Relaxed structures from a DFT study of Ta on Pb's site in PbZrO3 (Pbam)

They can include metastable forms and reference structures, such as a clean host or a free molecule. Learned potentials proposed many of the starting structures, and made any amorphous part.

A periodic cell (48 O, 15 Pb, 1 Ta and 16 Zr atoms, charge +1), relaxed in DD-RSH-CAM:
80
Lattice="-5.9157 0 8.2202 5.9157 0 8.2202 0 11.8259 0" pbc="T T T"
Zr 1.431 4.618 2.032
O 0.005 5.954 2.012
Zr -1.415 7.348 2.03
O -0.238 9.08 2.064
O 0.111 0.176 2.377
O 0.182 2.88 2.352
Ta 1.482 1.501 2.711
Pb -1.787 4.113 4.016
O -1.652 1.727 4.106
O 1.694 4.526 4.133
O -1.605 7.663 4.115
Pb -1.165 10.052 4.086
Pb 1.886 7.562 4.224
O 1.238 10.071 4.153
Zr -1.514 1.395 6.083
Zr 4.409 1.402 6.128
Zr 1.394 4.509 6.132
O 3.072 5.819 6.123
Zr -1.415 7.334 6.127
Zr -4.355 10.396 6.121
Zr 1.518 10.396 6.141
O -2.745 3.152 6.194
O 0.036 5.98 6.191
O 2.727 8.708 6.188
O -0.267 9.076 6.198
O -2.927 11.797 6.172
O 3.014 2.966 6.345
O -3.134 8.781 6.3
O 2.904 0.031 6.372
O 0.05 0.091 6.356
O 0.047 2.966 6.386
O -2.966 5.971 6.36
Pb 1.376 1.552 7.694
Pb -1.664 4.123 7.937
Pb -4.098 7.448 7.872
Pb -4.549 1.573 7.955
Pb 4.816 10.258 7.974
Pb 4.07 4.192 8.104
Pb -1.167 10.064 8.111
O 1.708 4.5 8.237
O 4.18 7.489 8.233
O -1.599 7.592 8.234
Pb 1.825 7.612 8.172
O 1.247 10.095 8.217
O -1.59 1.696 8.251
O 4.721 1.65 8.257
O -4.275 4.18 8.26
O -4.641 10.395 8.267
Zr -1.333 1.437 10.231
O 3.174 3.148 10.204
Zr 1.43 4.49 10.234
Zr 1.546 10.407 10.237
O 2.964 11.811 10.184
Zr 4.282 1.437 10.253
Zr -1.426 7.31 10.25
O 2.707 8.713 10.294
Zr -4.411 10.196 10.266
O -0.106 11.705 10.261
O 0.104 2.896 10.378
O -2.822 5.764 10.35
O 0.122 6.014 10.431
O -3.09 8.757 10.36
O -0.161 8.943 10.395
O 2.933 5.993 10.485
O -3.118 0.102 10.551
O -3.017 2.801 10.612
Pb 1.716 7.425 11.957
Pb -1.082 10.166 12.157
O 1.726 4.243 12.349
Pb -1.915 4.386 12.327
O 1.265 10.284 12.323
O -1.23 1.474 12.358
Pb 1.137 1.801 12.374
O -1.664 7.499 12.365
O 0.1 2.917 14.266
Zr 1.433 4.475 14.398
Zr -1.381 7.311 14.403
O 0.117 5.993 14.485
O -0.154 8.973 14.512
O -0.075 11.75 14.494

A periodic cell (48 O, 15 Pb, 1 Ta and 16 Zr atoms, net moment 1 μB), relaxed in DD-RSH-CAM:
80
Lattice="-5.9157 0 8.2202 5.9157 0 8.2202 0 11.8259 0" pbc="T T T"
Zr -1.378 7.341 2.034
O -0.235 9.123 2.064
O 0.026 5.978 2.156
O 0.184 0.353 2.434
O -0.095 3.012 2.376
Ta 1.496 1.856 2.809
Pb -1.713 4.111 3.94
O -1.733 1.727 4.124
O 1.702 3.896 4.077
Pb 1.923 7.565 4.067
O -1.655 7.68 4.117
Pb -1.161 10.043 4.122
O 1.232 10.115 4.162
O 2.996 5.835 5.924
O 0.005 5.872 6.046
Zr -1.53 1.37 6.087
Zr 1.461 4.445 6.066
Zr -1.401 7.277 6.13
Zr -4.366 10.404 6.135
Zr 1.543 10.382 6.144
O -2.888 11.731 6.135
O -2.763 3.141 6.243
O 2.772 8.739 6.242
O -0.258 9.04 6.188
O 0.04 0.069 6.331
O -3.012 6.003 6.3
O -3.129 8.792 6.336
O 2.895 0.035 6.369
O 0.034 2.941 6.419
O 3.003 2.92 6.464
Pb 1.383 1.516 7.723
Pb -4.171 7.443 7.799
Pb -1.548 4.034 7.911
Pb 4.818 10.204 8.003
Pb -4.543 1.644 8.08
Pb -1.177 10.039 8.075
O -1.569 1.644 8.233
Pb 4.102 4.103 8.168
O -4.37 4.238 8.229
O 1.672 4.54 8.188
O 4.184 7.413 8.231
O -1.58 7.534 8.224
Pb 1.84 7.622 8.205
O 1.237 10.113 8.221
O 4.753 1.642 8.263
O -4.662 10.487 8.291
O 3.115 3.119 10.145
Zr -1.372 1.409 10.228
Zr -4.471 4.536 10.209
Zr 1.433 4.497 10.196
Zr -1.427 7.322 10.238
Zr 1.544 10.407 10.245
O 2.995 11.769 10.209
Zr 4.327 1.421 10.278
O 2.704 8.695 10.254
Zr -4.408 10.372 10.307
O -0.079 11.711 10.338
O 0.117 2.898 10.353
O -2.783 2.988 10.426
O 0.047 5.969 10.414
O -3.078 8.895 10.369
O -0.164 8.937 10.351
O 2.931 5.983 10.478
O -3.163 0.286 10.567
O -2.939 5.912 10.573
Pb 1.774 7.457 11.992
Pb -1.093 10.104 12.145
Pb -1.794 4.253 12.163
Pb 1.163 1.833 12.326
O 1.693 4.204 12.32
O 1.292 10.177 12.331
O -1.306 1.604 12.36
O -1.611 7.644 12.364
O 0.096 2.904 14.276
Zr -1.478 1.385 14.357
Zr 1.435 4.459 14.365
O 0.096 5.982 14.449
Zr -1.413 7.28 14.38
O -0.128 11.679 14.4
O -0.106 8.896 14.609

A periodic cell (48 O, 15 Pb, 1 Ta and 16 Zr atoms, charge -1), relaxed in DD-RSH-CAM:
80
Lattice="-5.9157 0 8.2202 5.9157 0 8.2202 0 11.8259 0" pbc="T T T"
O -0.219 9.006 1.879
O 0.31 2.688 1.977
Zr 1.439 4.453 2.077
Zr -1.405 7.367 2.078
O -0.096 5.795 2.241
O 0.135 0.163 2.66
O -1.724 1.253 4.108
Ta 0.318 2.01 4.101
O 1.48 3.745 4.106
Pb -1.616 4.289 4.108
O -1.767 7.622 4.107
Pb 1.86 7.553 4.11
O 1.455 9.966 4.108
Pb -1.173 10.654 4.111
O 0.126 0.155 5.569
O 2.891 5.861 5.81
O -0.097 5.795 5.97
Zr -1.55 1.525 6.15
Zr 1.436 4.451 6.136
O -3.188 6.119 6.091
Zr -1.407 7.367 6.136
Zr 1.577 10.428 6.107
O 3.053 11.777 6.128
Zr 4.399 1.438 6.173
O 0.304 2.69 6.233
O -2.747 3.16 6.237
Zr -4.344 10.417 6.196
O -2.884 11.742 6.246
O 3.24 3.115 6.346
O 2.763 8.742 6.343
O -0.22 9.005 6.333
O -3.11 8.802 6.454
Pb 4.094 4.391 8.114
Pb -4.091 7.496 8.077
O -1.107 1.257 8.215
O 4.81 1.255 8.221
Pb -4.726 1.602 8.202
Pb 1.188 1.596 8.226
O 1.706 4.526 8.168
O -1.749 7.146 8.22
O 4.165 7.147 8.216
Pb -1.18 10.212 8.177
O 1.129 10.626 8.165
Pb -1.821 4.39 8.317
O -4.207 4.525 8.265
Pb 4.738 10.21 8.254
O -4.788 10.628 8.269
Pb 1.824 7.493 8.361
O 2.805 8.802 9.985
O 0.236 2.794 10.074
O -2.675 3.117 10.086
O -3.152 8.746 10.09
O -0.159 8.938 10.106
O 3.169 3.159 10.193
Zr 1.574 10.418 10.236
O 3.027 11.75 10.187
Zr -1.519 1.441 10.262
Zr 4.368 1.527 10.285
Zr 1.411 4.492 10.291
O -0.164 5.801 10.321
O 2.728 6.117 10.343
Zr -1.452 7.382 10.27
Zr -4.339 10.429 10.328
O -2.86 11.774 10.309
O 0.039 0.003 10.626
O -3.025 5.864 10.623
Pb 1.095 1.597 12.322
O -1.257 1.817 12.327
O 1.282 4.237 12.326
Pb -1.637 4.382 12.332
Pb 1.862 7.402 12.325
O -1.687 7.662 12.328
O 1.402 10.069 12.327
Pb -0.995 10.335 12.318
O 0.04 0.003 14.031
O -0.166 5.8 14.331
Zr 1.411 4.493 14.361
Zr -1.451 7.382 14.385
O 0.233 2.799 14.585
O -0.156 8.934 14.555

A periodic cell (48 O, 15 Pb, 1 Ta and 16 Zr atoms, charge +2, net moment 1 μB), relaxed in DD-RSH-CAM:
80
Lattice="-5.9157 0 8.2202 5.9157 0 8.2202 0 11.8259 0" pbc="T T T"
O -0.156 9 1.922
O 0.371 2.568 2.007
Zr -1.395 7.331 2.036
Zr 1.436 4.422 2.074
Zr 1.493 10.339 2.11
O -0.064 5.788 2.229
O -0.049 0.018 2.485
Ta 0.855 1.43 3.656
O -1.19 1.968 4.05
Pb -1.824 4.432 3.998
O 1.472 3.569 4.12
O -1.652 7.695 4.104
O 1.321 9.945 4.119
Pb -1.146 10.107 4.138
Pb 1.829 7.402 4.21
O 0.46 0.463 5.31
O 2.96 5.84 5.781
O -2.942 5.919 5.935
O 0.067 5.921 5.957
O -2.704 11.756 6.021
Zr 4.364 1.461 6.147
Zr -1.459 1.565 6.112
Zr 1.434 4.356 6.096
Zr 1.629 10.402 6.109
O 3.186 11.651 6.11
Zr -1.356 7.306 6.17
Zr -4.247 10.492 6.155
O -2.787 3.024 6.305
O -3.184 8.715 6.284
O 2.736 8.733 6.333
O -0.278 9.113 6.26
O 3.095 3.006 6.438
O 0.037 2.973 6.632
Pb -4.742 1.635 8.055
Pb -4.073 7.635 8.147
Pb 4.811 10.218 8.087
O 1.146 10.579 8.135
O -1.271 1.219 8.225
O 4.752 1.344 8.232
Pb -1.76 4.278 8.175
Pb 4.046 4.313 8.152
O 1.748 4.629 8.209
O -1.748 7.224 8.215
O 4.176 7.204 8.206
O -4.625 10.51 8.235
Pb 1.083 1.649 8.328
O -4.249 4.45 8.259
Pb 1.832 7.57 8.281
Pb -1.133 10.199 8.252
O 2.796 8.806 10.047
O 0.205 2.81 10.149
O 3.185 3.131 10.114
O -2.629 3.187 10.136
O -3.09 8.829 10.08
O -0.123 8.905 10.054
Zr 4.277 1.434 10.209
O 2.864 0.061 10.329
Zr -1.628 1.405 10.319
Zr 1.404 4.537 10.252
Zr -1.433 7.405 10.295
Zr 1.502 10.394 10.263
O -0.151 5.811 10.417
O 2.917 5.964 10.526
O -0.153 11.738 10.465
O -3.046 5.859 10.716
O -3.401 0.409 10.796
Pb -1.706 4.423 12.106
O -1.241 1.743 12.337
Pb 1.089 1.69 12.284
O 1.62 4.15 12.318
O -1.651 7.703 12.335
O 1.347 10.092 12.33
Pb 1.866 7.52 12.441
Pb -1.048 10.275 12.521
O 0.107 0.02 14.21
O 0.034 5.939 14.266
Zr 1.425 4.496 14.379
Zr -1.417 7.303 14.363
O 0.196 2.831 14.502
O -0.223 9.01 14.511

A periodic cell (48 O, 15 Pb, 1 Ta and 16 Zr atoms, charge +1, net moment 2 μB), relaxed in DD-RSH-CAM:
80
Lattice="-5.9157 0 8.2202 5.9157 0 8.2202 0 11.8259 0" pbc="T T T"
Zr -1.394 7.367 2.031
O 0.046 2.976 2.112
O -0.259 9.13 2.071
Zr 1.511 10.389 2.115
O 0.01 5.971 2.193
O 0.2 0.347 2.317
Ta 1.501 1.854 2.925
Pb -1.782 4.242 3.894
O -1.553 1.729 4.104
O 1.655 3.775 4.058
O -1.634 7.703 4.123
Pb -1.168 10.013 4.111
Pb 1.857 7.459 4.229
O 1.219 10.134 4.153
O 2.954 5.854 5.739
O -2.96 5.934 6.045
O 0.064 5.899 6.011
Zr -1.509 1.424 6.063
Zr 4.33 1.399 6.135
Zr 1.412 4.376 6.102
Zr -4.363 10.386 6.13
Zr 1.547 10.397 6.138
Zr -1.402 7.249 6.151
O 2.713 8.684 6.231
O -0.244 8.996 6.227
O 2.973 11.778 6.239
O -2.98 0.024 6.266
O -2.821 3.028 6.346
O 3.167 3.081 6.288
O 0.06 2.892 6.413
O -3.089 8.83 6.402
O -0.028 11.797 6.429
Pb -4.711 1.513 7.819
Pb -1.159 10.241 7.961
Pb 4.803 10.22 8.027
Pb 1.066 1.561 8.063
Pb -1.75 4.027 8.075
O 4.636 1.658 8.227
Pb 4.148 4.071 8.181
O -4.239 4.49 8.234
O 1.717 4.451 8.181
O -1.687 7.339 8.245
O 4.186 7.419 8.219
Pb -4.026 7.71 8.16
Pb 1.777 7.706 8.206
O 1.302 10.098 8.227
O -1.334 1.609 8.262
O -4.678 10.325 8.293
O 3.17 3.145 10.197
Zr 1.42 4.484 10.203
Zr -4.471 4.585 10.222
O -3.095 8.865 10.213
O -0.051 11.734 10.22
O 3.006 11.772 10.226
Zr -1.413 1.404 10.299
Zr 4.338 1.416 10.275
O 0.199 2.833 10.263
O -2.876 2.941 10.267
Zr -1.408 7.324 10.272
O 2.717 8.688 10.262
Zr 1.543 10.409 10.264
O 0.057 5.955 10.427
O -0.137 8.91 10.392
O 2.961 5.947 10.548
O -3.158 0.27 10.59
O -2.944 5.899 10.678
Pb 1.796 7.412 12.047
Pb -1.11 10.041 12.182
Pb 1.178 1.831 12.349
O 1.69 4.161 12.323
O 1.292 10.246 12.348
O -1.217 1.603 12.365
Pb -1.84 4.384 12.375
O -1.642 7.703 12.357
O -0.052 5.871 14.284
O 0.248 2.814 14.392
Zr 1.454 4.551 14.384
Zr -1.412 7.315 14.386
O -0.196 8.992 14.485
O 0.018 0.025 14.585

A periodic cell (48 O, 15 Pb, 1 Ta and 16 Zr atoms, charge +1), relaxed in DD-RSH-CAM:
80
Lattice="-5.9157 0 8.2202 5.9157 0 8.2202 0 11.8259 0" pbc="T T T"
O -0.118 2.939 1.724
O -0.153 8.928 2.012
O -0.203 11.63 1.962
Zr -1.434 1.409 2.075
Zr -1.362 7.266 2.077
O -0.057 5.756 2.152
O 1.61 3.335 3.996
Pb -1.061 10.005 4.033
O -1.847 1.763 4.069
Pb 1.874 7.451 4.062
O -1.669 7.604 4.101
O 1.279 10.073 4.058
Pb -1.625 4.481 4.366
Ta 2.059 1.522 4.594
O 0.491 0.74 5.397
O 2.949 0.051 5.756
O 2.985 5.752 5.771
O 0.107 6.01 5.888
O -2.761 5.712 6.004
Zr -1.338 1.556 6.111
O -0.333 3.337 6.115
O 2.87 8.79 6.135
O -0.114 9.038 6.075
O 2.68 2.63 6.211
Zr 1.431 4.448 6.231
Zr -1.312 7.399 6.212
O -3.159 8.67 6.21
Zr 1.601 10.264 6.166
Zr -4.322 10.399 6.161
O -2.898 0.006 6.28
O -2.976 2.869 6.5
O -1.13 1.349 8.125
Pb -1.765 4.356 8.052
O 1.501 10.638 8.146
O 4.202 1.34 8.208
Pb -4.032 1.44 8.19
O 1.471 4.517 8.172
O -4.308 4.659 8.224
O -1.728 7.205 8.22
O 4.278 7.34 8.206
O -4.668 10.188 8.206
Pb -4.09 7.708 8.282
Pb 1.73 1.464 8.398
Pb 4.794 10.171 8.447
Pb -1.59 10.838 8.418
Pb 4.395 4.211 8.592
Pb 1.876 7.422 8.559
O -2.906 2.88 9.729
O 2.961 3.007 9.99
O 2.854 8.854 10.112
Zr -4.44 4.302 10.23
O 2.867 5.978 10.197
O -3.106 8.785 10.179
O 0.03 8.806 10.178
Zr 1.447 10.386 10.212
O 0.083 2.813 10.339
Zr 1.393 4.437 10.289
Zr -1.364 7.436 10.252
Zr -4.324 10.536 10.339
O 2.683 0.237 10.352
Zr -1.462 1.532 10.365
O -0.092 5.836 10.432
O -0.261 11.68 10.408
O -3.035 5.721 10.708
O -3.613 0.531 11.209
Pb 1.748 1.641 12.23
O 1.749 4.111 12.332
Pb -1.559 4.718 12.308
O -1.654 7.508 12.299
O 1.382 10.148 12.328
O -1.786 1.797 12.418
Pb 1.784 7.656 12.481
Pb -1.103 10.277 12.577
O 0.051 5.948 14.126
O -0.049 11.731 14.208
O -0.12 8.912 14.287
Zr 1.405 4.465 14.413
Zr -1.396 7.349 14.391
Zr -1.292 1.474 14.477
O -0.04 3.013 14.516

A periodic cell (48 O, 15 Pb, 1 Ta and 16 Zr atoms, charge -1), relaxed in DD-RSH-CAM:
80
Lattice="-5.9157 0 8.2202 5.9157 0 8.2202 0 11.8259 0" pbc="T T T"
O 0.262 0.347 2.048
Zr 1.506 4.343 2.095
Zr -1.408 7.405 2.092
Zr 1.465 10.345 2.069
O 0.09 6.002 2.324
O -0.127 9.068 2.28
O 0.113 2.925 2.589
Ta 0.281 0.937 4.119
O -1.718 1.826 4.102
Pb -1.339 4.164 4.103
O 1.849 4.733 4.106
Pb 1.476 6.983 4.088
O -1.812 7.304 4.107
Pb -1.592 10.419 4.118
O 1.351 10.988 4.111
O 0.13 2.904 5.598
O 0.087 5.995 5.892
O -0.132 9.07 5.936
Zr -1.579 1.408 6.137
Zr 1.505 4.341 6.114
Zr -1.401 7.401 6.12
O -2.912 11.755 6.09
O 0.265 0.337 6.181
Zr 4.369 1.387 6.183
Zr -4.389 4.389 6.2
Zr -4.401 10.262 6.183
Zr 1.468 10.341 6.151
O -3.102 8.788 6.348
O 2.932 8.976 6.29
O -2.804 3.127 6.399
O 3.102 3.076 6.365
O -2.981 6.024 6.406
O 2.954 5.993 6.358
O 3.049 11.796 6.426
Pb 4.406 9.972 7.973
Pb 4.314 4.088 8.139
Pb -4.128 7.072 8.147
Pb 1.243 1.142 8.181
O -1.12 1.74 8.207
O 4.793 1.731 8.227
O 1.321 4.532 8.156
O -1.417 7.604 8.217
O 4.511 7.608 8.217
O -4.679 10.567 8.226
O 1.24 10.559 8.212
Pb -4.674 1.144 8.26
Pb -1.596 4.081 8.298
O -4.575 4.539 8.273
Pb 1.782 7.062 8.282
Pb -1.51 9.972 8.463
O 3.101 3.118 10.021
O 2.945 6.012 10.004
O -2.871 11.801 10.006
O -2.813 3.079 10.072
O -2.971 6.01 10.098
O 2.82 8.787 10.088
Zr 1.523 4.393 10.232
O -2.983 8.984 10.153
O 0.13 0.221 10.318
Zr -1.548 1.388 10.253
Zr 4.336 1.412 10.292
O 0.14 6.056 10.348
Zr -1.418 7.282 10.281
O -0.223 9.105 10.29
Zr 1.518 10.26 10.253
O 3.001 11.76 10.339
O -0.008 3.114 10.502
Pb 1.129 1.143 12.327
O -1.452 1.632 12.328
Pb -1.257 4.027 12.327
O 1.732 4.687 12.325
Pb 1.712 7.027 12.348
O -1.543 7.618 12.329
Pb -1.254 9.968 12.326
O 1.199 10.462 12.327
O -0.006 3.113 14.154
O 0.135 0.224 14.336
O 0.141 6.058 14.302
Zr -1.422 7.281 14.377
O -0.223 9.105 14.365

A periodic cell (48 O, 16 Pb and 16 Zr atoms), relaxed in HSE06:
80
Lattice="-5.9157 0 8.2202 5.9157 0 8.2202 0 11.8259 0" pbc="T T T"
O -0.19 8.997 1.815
O 0.207 2.805 1.856
Zr 1.413 4.461 2.044
Zr -1.405 7.358 2.042
O -0.006 5.901 2.161
O 0.003 11.82 2.388
Pb 1.11 1.497 4.02
O -1.312 1.799 4.095
O 1.637 4.094 4.101
Pb -1.844 4.414 4.096
O -1.633 7.725 4.096
O 1.308 10.003 4.093
Pb -1.11 10.3 4.126
Pb 1.843 7.421 4.179
O -2.944 5.892 5.805
O 2.977 5.893 5.802
O 0.01 11.821 5.812
O -2.963 0.001 6.019
O 0.022 5.925 6.016
O 2.983 11.798 6.014
Zr -1.532 1.444 6.145
Zr 4.361 1.451 6.148
Zr 1.416 4.449 6.143
Zr -1.419 7.353 6.149
Zr -4.368 10.364 6.149
Zr 1.546 10.378 6.147
O 2.741 8.702 6.319
O -0.207 9.005 6.34
O 0.174 2.845 6.411
O -2.76 3.075 6.362
O 3.14 3.071 6.393
O -3.141 8.741 6.39
O -1.199 1.182 8.211
O 4.739 1.216 8.203
Pb -4.743 1.574 8.2
Pb 1.154 1.582 8.214
Pb -1.79 4.313 8.197
Pb 4.115 4.332 8.205
O -4.154 4.681 8.206
O 1.782 4.738 8.207
O -1.758 7.105 8.206
O 4.129 7.133 8.208
Pb -4.118 7.497 8.206
Pb 1.784 7.484 8.207
Pb -1.163 10.232 8.205
Pb 4.762 10.244 8.206
O -4.727 10.632 8.209
O 1.208 10.578 8.202
O 0.182 2.837 10.016
O 3.147 3.08 10.034
O -3.138 8.742 10.027
O -2.759 3.08 10.052
O 2.744 8.707 10.091
O -0.19 8.989 10.051
Zr -1.537 1.445 10.269
Zr 4.364 1.443 10.26
Zr 1.414 4.454 10.262
Zr -1.418 7.364 10.268
Zr -4.37 10.364 10.265
Zr 1.545 10.374 10.268
O 0.012 5.918 10.41
O -2.956 11.82 10.416
O 2.965 11.813 10.377
O -2.943 5.889 10.615
O 2.962 5.906 10.619
O -0.001 11.808 10.607
Pb 1.843 7.421 12.248
O -1.313 1.796 12.32
O 1.643 4.09 12.315
Pb -1.843 4.451 12.29
O -1.629 7.71 12.324
O 1.323 10.002 12.323
Pb -1.111 10.358 12.312
Pb 1.109 1.51 12.389
O 0.001 11.812 14.023
O -0.003 5.898 14.254
Zr 1.419 4.463 14.369
Zr -1.401 7.36 14.371
O 0.217 2.796 14.55
O -0.186 8.99 14.613

A periodic cell (48 O, 16 Pb and 16 Zr atoms), relaxed in DD-RSH-CAM:
80
Lattice="-5.9157 0 8.2202 5.9157 0 8.2202 0 11.8259 0" pbc="T T T"
Zr 1.421 4.508 2.018
Zr -1.391 7.324 2.017
O 0.211 2.833 2.121
O -0.009 5.896 2.078
O -0.184 8.996 2.138
O 0.029 0.03 2.257
Pb 1.16 1.606 3.802
Pb -1.806 4.185 3.92
Pb -1.121 10.109 3.942
Pb 1.867 7.66 3.997
O -1.293 1.682 4.118
O 1.702 4.296 4.117
O -1.67 7.581 4.118
O 1.265 10.166 4.144
Zr -1.531 1.406 6.119
Zr 4.375 1.409 6.133
Zr 1.426 4.501 6.118
Zr -1.402 7.315 6.125
Zr -4.365 10.413 6.113
Zr 1.537 10.421 6.149
O -2.961 0.014 6.196
O -2.743 3.096 6.233
O 0.016 5.926 6.191
O 2.757 8.733 6.213
O -0.214 9.008 6.225
O 2.964 11.816 6.243
O 0.031 0.041 6.317
O 0.17 2.88 6.29
O 3.13 3.038 6.285
O 3 5.877 6.321
O -2.984 5.962 6.332
O -3.132 8.778 6.264
Pb -4.125 7.502 7.873
Pb -4.8 1.659 8.031
Pb 1.141 1.679 7.968
Pb -1.798 4.169 8.042
Pb 4.068 4.25 8.012
Pb -1.161 10.062 8.04
Pb 4.82 10.195 7.976
Pb 1.859 7.605 8.061
O 4.664 1.615 8.24
O -1.306 1.664 8.234
O -4.211 4.249 8.233
O 1.693 4.31 8.24
O 4.217 7.533 8.239
O -1.641 7.583 8.228
O 1.279 10.148 8.23
O -4.632 10.252 8.24
Zr -1.535 1.4 10.24
Zr 4.372 1.406 10.239
Zr 1.426 4.5 10.242
Zr -1.431 7.312 10.236
Zr -4.372 10.385 10.232
Zr 1.553 10.413 10.242
O 2.958 0.001 10.316
O 3.171 3.085 10.345
O 0.022 5.93 10.349
O 2.751 8.74 10.335
O -0.194 8.986 10.347
O -2.969 0.007 10.375
O 0.186 2.852 10.371
O -2.76 3.059 10.366
O -2.917 5.878 10.406
O -3.097 8.792 10.423
O -0.011 11.809 10.431
O 2.944 5.945 10.457
Pb 1.114 1.69 12.129
Pb -1.837 4.262 12.095
Pb 1.831 7.532 12.059
Pb -1.134 10.162 12.061
O 1.279 10.201 12.333
O -1.271 1.625 12.35
O 1.697 4.256 12.352
O -1.656 7.523 12.356
Zr 1.435 4.471 14.359
Zr -1.402 7.31 14.359
O 0.199 2.826 14.468
O 0.046 5.925 14.486
O -0.148 8.944 14.525
O -0.021 11.795 14.552
